Relaxed structures: CsI

Films of CsI with (110) faces were cut to different thicknesses. Each has the bulk's composition, and bare surfaces. The in-plane lattice was held at the bulk's, and all atoms relaxed.

The (110) surface of CsI (Pm-3m), 6.4 Å film, relaxed in PBEsol (GPAW):
4
Lattice="4.5118 0 0 0 6.3806 0 0 0 16.1862" pbc="T T F"
I 2.256 0 6.501
Cs 0 3.19 6.597
Cs 0 0 9.589
I 2.256 3.19 9.685
